Relaxed structures: Si4GeSn3

In Si4GeSn3, every Sn atom was replaced by Pd or Pt. Each began in the structure of Si4GeSn3, and the atoms and the lattice relaxed within its symmetry.

Si4GeSn3 (R3), relaxed in rMS-RPBEl (VASP):
{"group": "R3", "cell": {"a": 10.13, "c": 6.242}, "sites": [["Ge", "3a", 0, 0, 0.2279], ["Si", "3a", 0, 0, 0.8473], ["Si", "9b", 0.0056, 0.2572, 0.2465], ["Sn", "9b", 0.1206, 0.7159, 0.3951]]}

Si4GePd3 (R3), unstable to distortion according to a learned potential, relaxed in PBEsol (our DFT code):
{"group": "R3", "cell": {"a": 7.574, "c": 7.212}, "sites": [["Ge", "3a", 0, 0, 0.4783], ["Pd", "9b", 0.1211, 0.7633, 0.3594], ["Si", "3a", 0, 0, 0.9382], ["Si", "9b", 0.1219, 0.3751, 0.835]]}

Si4GePd3 (R3), unstable to distortion according to a learned potential, relaxed in rMS-RPBEl (VASP):
{"group": "R3", "cell": {"a": 7.576, "c": 7.254}, "sites": [["Ge", "3a", 0, 0, 0.4793], ["Pd", "9b", 0.1232, 0.764, 0.3614], ["Si", "3a", 0, 0, 0.9398], ["Si", "9b", 0.1238, 0.3797, 0.8323]]}

Si4GePt3 (R3), unstable to distortion according to a learned potential, relaxed in PBEsol (our DFT code):
{"group": "R3", "cell": {"a": 8.254, "c": 6.748}, "sites": [["Ge", "3a", 0, 0, 0.1856], ["Pt", "9b", 0.0314, 0.5618, 0.3339], ["Si", "3a", 0, 0, 0.8262], ["Si", "9b", 0.0212, 0.4597, 0.9955]]}

Si4GePt3 (R3), unstable to distortion according to a learned potential, relaxed in rMS-RPBEl (VASP):
{"group": "R3", "cell": {"a": 8.261, "c": 6.772}, "sites": [["Ge", "3a", 0, 0, 0.189], ["Pt", "9b", 0.0306, 0.5604, 0.3326], ["Si", "3a", 0, 0, 0.8281], ["Si", "9b", 0.0206, 0.4607, 0.995]]}
